AgCuH2O2 (P-4m2)

AgCuH2O2 was built from NaLiH2O2 (C2; itself made from LiOH by substitution) by replacing Li by Cu, then replacing Na by Ag.

How was it computed?
Structure relaxed by PBE in the program VASP. Relaxed separately: the machine-learned potential MACE-MPA-0.

Computing times, on virtual CPUs of a shared server
Method | k-points | One run
PBE (VASP) | 9×9×14 | 84 s on 1 CPU
MACE-MPA-0 | n/a | under 1 s on 1 CPU
One run is the wall time to compute the 6-atom cell from scratch, at fixed geometry with those k-points, plus any analysis of its bands, orbitals and charges, which differs between methods.

A machine-learned potential finds that this structure, once disturbed, distorts and gains at least 175 meV per atom. The density of states is a broadened average over interpolated bands, and can be 20% or more from the value at the Fermi level itself.

Where are the atoms?
The crystal is tetragonal (P-4m2). Its primitive cell in POSCAR format:
AgCuH2O2
1.0
3.2385 -3.2385 -0.0142
3.2385 3.2385 -0.0142
0.013 0 2.9673
H Cu O Ag
2 1 2 1
Direct
0.0537 0.4463 0.028
0.5537 0.9463 0.972
0.5537 0.4463 0.5
0.0537 0.4463 0.3594
0.5537 0.9463 0.6406
0.0537 0.9463 0.5

What does the calculation predict?
Property | Method and value
Formation energy (eV/atom) | PBE gives −0.403, MACE-MPA-0 gives −0.522
Volume per atom (Å³) | PBE gives 10.37, MACE-MPA-0 gives 10.49
Density of states at E_F (states/eV per atom) | PBE gives 0.18

It has no band gap in PBE, and the states at the Fermi level are mainly Cu d and O p.

What is known of its stability?
At 0 K, MACE-MPA-0 finds it unstable, with imaginary vibration at the zone centre (down to 70i cm⁻¹).